CoAgPtNiAl4 (Pmmm)

CoAgPtNiAl4 was derived from CoPt2NiAl4 (Pmmm; itself made from NiAl by substitution) by making a 1 + 1 superlattice of Pt and Ag (001) planes ({100} on the underlying tetragonal axes).

Method
VASP relaxed the cell in PBEsol, with PBE PAW potentials (Al, Co, Ni, Ag, Pt), a 450 eV cutoff, Gaussian smearing of 0.1 eV. That geometry also served for the hybrid HSE06 (our DFT code). A copy was also relaxed with the machine-learned potential MACE-MPA-0.

Computing times, on virtual CPUs of a shared AMD EPYC server
Method | k-points | One run
PBEsol (VASP) | 14×7×7 | not given
r2SCAN (VASP) | 14×7×7 | not given
MGGAC (VASP) | 14×7×7 | not given
HSE06 (our DFT code) | 13×7×7 | 63 s on 16 CPUs
MACE-MPA-0 | n/a | under 1 s on 1 CPU
PBEsol+DMFT (w2dynamics) | 12×6×6 | not given
One run is the wall time to compute the 8-atom cell from scratch, at fixed geometry with those k-points, plus any analysis of its bands, orbitals and charges, which differs between methods. DMFT's k-points and times are for primitive cells, which can have fewer atoms, and one run covers its bands and all the iterations of its loop.

HSE06 tends to make a metal's bands too wide and its moments too large, so a GGA is often nearer to measurement. The density of states is a broadened average over interpolated bands, and can be 20% or more from the value at the Fermi level itself. The spins were started parallel, and another order may lie lower.

Properties
Property | PBEsol | HSE06 | MACE-MPA-0
Formation energy (eV/atom) | −0.575 | n/a | −0.558
Spin moment per atom (μB) | 0.05 | 0.20 | n/a
Volume per atom (Å³) | 13.24 | n/a | 13.46
Bulk modulus (GPa) | n/a | n/a | 162
Density of states within 0.4 eV of E_F (states/eV per atom) | 0.44 | 0.22 | n/a

It has no band gap in PBEsol. It has none in HSE06 either. The force field EAM has no result, as it relaxes the crystal to another structure. Dynamical mean-field theory (PBEsol+DMFT in w2dynamics; U = 7.3 eV and J = 0.88 eV on Co d; U = 8.5 eV and J = 0.93 eV on Ni d) describes the paramagnet at 600 K. Such results depend on U and J. The paramagnet is a Fermi liquid. It has a mass enhancement of 1.3 and no large unscreened d moment.

Stability
At 0 K, MACE-MPA-0 finds no imaginary vibration in a supercell of 16 atoms.

Structure
The crystal is orthorhombic (Pmmm). Its primitive cell in JSON:
{"lattice_angstrom": [[2.8781, 0.0, 0.0], [0.0, 6.2624, 0.0], [0.0, 0.0, 5.8749]], "species": ["Al", "Al", "Al", "Al", "Co", "Ni", "Ag", "Pt"], "fractional": [[0.5, 0.2794, 0.7425], [0.5, 0.2794, 0.2575], [0.5, 0.7206, 0.7425], [0.5, 0.7206, 0.2575], [0.0, 0.5, 0.5], [0.0, 0.5, 0.0], [0.0, 0.0, 0.0], [0.0, 0.0, 0.5]]}